Relaxed structures: Ge7Si

In Ge7Si, one Ge atom in 28 (site 5 of 7) was replaced by Al or P. All runs used one cell of 32 atoms, in which the atoms and the lattice relaxed.

Al substituting for Ge (site 5 of 7) in Ge7Si (P3m1), 1 in 28, relaxed in PBE (GPAW):
{"group": "P3m1", "cell": {"a": 8.077, "c": 13.286}, "sites": [["Al", "1a", 0, 0, 0.6561], ["Ge", "1a", 0, 0, 0.8428], ["Ge", "1b", "1/3", "2/3", 0.159], ["Ge", "1b", "1/3", "2/3", 0.3464], ["Ge", "1c", "2/3", "1/3", 0.0931], ["Ge", "1c", "2/3", "1/3", 0.591], ["Ge", "1c", "2/3", "1/3", 0.9054], ["Ge", "3d", 0.0015, 0.5008, 0.8417], ["Ge", "3d", 0.0042, 0.5021, 0.6526], ["Ge", "3d", 0.1649, 0.3298, 0.5888], ["Ge", "3d", 0.1659, 0.3318, 0.9081], ["Ge", "3d", 0.1672, 0.3344, 0.0945], ["Ge", "3d", 0.3333, 0.1666, 0.348], ["Ge", "3d", 0.3337, 0.1668, 0.1586], ["Si", "1c", "2/3", "1/3", 0.4079], ["Si", "3d", 0.1677, 0.3354, 0.4071]]}

P substituting for Ge (site 5 of 7) in Ge7Si (P3m1), 1 in 28, relaxed in PBE (GPAW):
{"group": "P3m1", "cell": {"a": 8.112, "c": 13.187}, "sites": [["Ge", "1a", 0, 0, 0.8401], ["Ge", "1b", "1/3", "2/3", 0.1567], ["Ge", "1b", "1/3", "2/3", 0.3514], ["Ge", "1c", "2/3", "1/3", 0.0969], ["Ge", "1c", "2/3", "1/3", 0.5872], ["Ge", "1c", "2/3", "1/3", 0.9093], ["Ge", "3d", 0.1659, 0.3319, 0.094], ["Ge", "3d", 0.1662, 0.3324, 0.5909], ["Ge", "3d", 0.1672, 0.3344, 0.9046], ["Ge", "3d", 0.3328, 0.1664, 0.157], ["Ge", "3d", 0.3333, 0.1667, 0.3477], ["Ge", "3d", 0.5011, 0.0021, 0.8448], ["Ge", "3d", 0.5024, 0.0048, 0.6553], ["P", "1a", 0, 0, 0.6515], ["Si", "1c", "2/3", "1/3", 0.4044], ["Si", "3d", 0.1651, 0.3301, 0.4066]]}
